Relaxed structures: YCuSi

In YCuSi, a fraction x of the Y atoms was replaced by Sc. Every composition used one cell of 12 atoms with 4 of these sites, and the atoms and the lattice relaxed.

YCuSi (Cmcm), relaxed in r2SCAN (our DFT code):
{"group": "Cmcm", "cell": {"a": 4.107, "b": 7.101, "c": 7.655}, "sites": [["Cu", "4c", 0, 0.3331, 0.75], ["Si", "4c", 0, 0.3333, 0.25], ["Y", "4a", 0, 0, 0]]}

YCuSi (Cmcm), relaxed in PBEsol (our DFT code):
{"group": "Cmcm", "cell": {"a": 4.099, "b": 7.082, "c": 7.441}, "sites": [["Cu", "4c", 0, 0.3329, 0.75], ["Si", "4c", 0, 0.3333, 0.25], ["Y", "4a", 0, 0, 0]]}

YCuSi (Cmcm), relaxed in BEEF-vdW (VASP):
{"group": "Cmcm", "cell": {"a": 4.169, "b": 7.204, "c": 7.472}, "sites": [["Cu", "4c", 0, 0.3329, 0.75], ["Si", "4c", 0, 0.3333, 0.25], ["Y", "4a", 0, 0, 0]]}

YCuSi (Cmcm), relaxed in r2SCAN+D3(BJ) (our DFT code):
{"group": "Cmcm", "cell": {"a": 4.09, "b": 7.073, "c": 7.576}, "sites": [["Cu", "4c", 0, 0.3331, 0.75], ["Si", "4c", 0, 0.3333, 0.25], ["Y", "4a", 0, 0, 0]]}

YCuSi (Cmcm), relaxed in HSE06 (our DFT code):
{"group": "Cmcm", "cell": {"a": 4.152, "b": 7.184, "c": 7.513}, "sites": [["Cu", "4c", 0, 0.3332, 0.75], ["Si", "4c", 0, 0.3334, 0.25], ["Y", "4a", 0, 0, 0]]}

Y3ScCu4Si4 (C2/m), relaxed in PBEsol (our DFT code):
{"group": "C2/m", "cell": {"a": 16.068, "b": 4.086, "c": 7.066, "beta": 116.05}, "sites": [["Cu", "4i", 0.117, 0.5, 0.9519], ["Cu", "4i", 0.1192, 0, 0.45], ["Sc", "2a", 0, 0, 0], ["Si", "4i", 0.1197, 0.5, 0.2833], ["Si", "4i", 0.1217, 0, 0.7915], ["Y", "2d", 0, 0.5, 0.5], ["Y", "4i", 0.2493, 0, 0.2486]]}

Y3ScCu4Si4 (C2/m), relaxed in BEEF-vdW (VASP):
{"group": "C2/m", "cell": {"a": 16.227, "b": 4.15, "c": 7.179, "beta": 116.22}, "sites": [["Cu", "4i", 0.1172, 0.5, 0.9524], ["Cu", "4i", 0.1197, 0, 0.4506], ["Sc", "2a", 0, 0, 0], ["Si", "4i", 0.1202, 0.5, 0.284], ["Si", "4i", 0.1221, 0, 0.7918], ["Y", "2d", 0, 0.5, 0.5], ["Y", "4i", 0.2492, 0, 0.2481]]}

YScCu2Si2 (Imm2), unstable to distortion according to a learned potential, relaxed in PBEsol (our DFT code):
{"group": "Imm2", "cell": {"a": 4.067, "b": 14.071, "c": 7.04}, "sites": [["Cu", "2a", 0, 0, 0.6636], ["Cu", "2b", 0, 0.5, 0.671], ["Cu", "4d", 0, 0.247, 0.3332], ["Sc", "4d", 0, 0.3759, 0.0016], ["Si", "2a", 0, 0, 0.3384], ["Si", "2b", 0, 0.5, 0.3269], ["Si", "4d", 0, 0.2481, 0.6661], ["Y", "4d", 0, 0.1257, 0.9991]]}

YScCu2Si2 (Imm2), unstable to distortion according to a learned potential, relaxed in BEEF-vdW (VASP):
{"group": "Imm2", "cell": {"a": 4.129, "b": 14.202, "c": 7.153}, "sites": [["Cu", "2a", 0, 0, 0.3291], ["Cu", "2b", 0, 0.5, 0.3367], ["Cu", "4d", 0, 0.2536, 0.6666], ["Sc", "4d", 0, 0.1239, 0.9974], ["Si", "2a", 0, 0, 0.6731], ["Si", "2b", 0, 0.5, 0.6618], ["Si", "4d", 0, 0.2521, 0.334], ["Y", "4d", 0, 0.3741, 0.0016]]}

YScCu2Si2 (Imm2), unstable to distortion according to a learned potential, relaxed in r2SCAN+D3(BJ) (our DFT code):
{"group": "Imm2", "cell": {"a": 4.055, "b": 14.326, "c": 7.019}, "sites": [["Cu", "2a", 0, 0, 0.3364], ["Cu", "2b", 0, 0.5, 0.3291], ["Cu", "4d", 0, 0.2478, 0.6667], ["Sc", "4d", 0, 0.3757, 0.9985], ["Si", "2a", 0, 0, 0.6612], ["Si", "2b", 0, 0.5, 0.6739], ["Si", "4d", 0, 0.2486, 0.3337], ["Y", "4d", 0, 0.1255, 0.0007]]}

YScCu2Si2 (Imm2), unstable to distortion according to a learned potential, relaxed in HSE06 (our DFT code):
{"group": "Imm2", "cell": {"a": 4.112, "b": 14.289, "c": 7.115}, "sites": [["Cu", "2a", 0, 0, 0.6633], ["Cu", "2b", 0, 0.5, 0.6709], ["Cu", "4d", 0, 0.2471, 0.3334], ["Sc", "4d", 0, 0.3759, 0.0024], ["Si", "2a", 0, 0, 0.3387], ["Si", "2b", 0, 0.5, 0.3263], ["Si", "4d", 0, 0.2491, 0.6662], ["Y", "4d", 0, 0.1257, 0.9984]]}

YSc3Cu4Si4 (C2/m), unstable to distortion according to a learned potential, relaxed in PBEsol (our DFT code):
{"group": "C2/m", "cell": {"a": 15.233, "b": 4.053, "c": 7.027, "beta": 117.22}, "sites": [["Cu", "4i", 0.1284, 0.5, 0.9642], ["Cu", "4i", 0.1436, 0, 0.4763], ["Sc", "2a", 0, 0, 0], ["Sc", "4i", 0.2488, 0, 0.2405], ["Si", "4i", 0.1297, 0, 0.7991], ["Si", "4i", 0.1321, 0.5, 0.2975], ["Y", "2d", 0, 0.5, 0.5]]}

YSc3Cu4Si4 (C2/m), unstable to distortion according to a learned potential, relaxed in BEEF-vdW (VASP):
{"group": "C2/m", "cell": {"a": 15.413, "b": 4.113, "c": 7.132, "beta": 117.34}, "sites": [["Cu", "4i", 0.1287, 0.5, 0.9643], ["Cu", "4i", 0.1428, 0, 0.4751], ["Sc", "2a", 0, 0, 0], ["Sc", "4i", 0.2485, 0, 0.2404], ["Si", "4i", 0.1297, 0, 0.7989], ["Si", "4i", 0.1307, 0.5, 0.2958], ["Y", "2d", 0, 0.5, 0.5]]}

ScCuSi (Cmcm), relaxed in r2SCAN (our DFT code):
{"group": "Cmcm", "cell": {"a": 4.04, "b": 6.986, "c": 6.752}, "sites": [["Cu", "4c", 0, 0.3331, 0.75], ["Sc", "4a", 0, 0, 0], ["Si", "4c", 0, 0.3334, 0.25]]}

ScCuSi (Cmcm), relaxed in PBEsol (our DFT code):
{"group": "Cmcm", "cell": {"a": 4.037, "b": 6.984, "c": 6.562}, "sites": [["Cu", "4c", 0, 0.3332, 0.75], ["Sc", "4a", 0, 0, 0], ["Si", "4c", 0, 0.3333, 0.25]]}

ScCuSi (Cmcm), relaxed in BEEF-vdW (VASP):
{"group": "Cmcm", "cell": {"a": 4.097, "b": 7.087, "c": 6.636}, "sites": [["Cu", "4c", 0, 0.3332, 0.75], ["Sc", "4a", 0, 0, 0], ["Si", "4c", 0, 0.3333, 0.25]]}

ScCuSi (Cmcm), relaxed in r2SCAN+D3(BJ) (our DFT code):
{"group": "Cmcm", "cell": {"a": 4.024, "b": 6.96, "c": 6.656}, "sites": [["Cu", "4c", 0, 0.3332, 0.75], ["Sc", "4a", 0, 0, 0], ["Si", "4c", 0, 0.3333, 0.25]]}
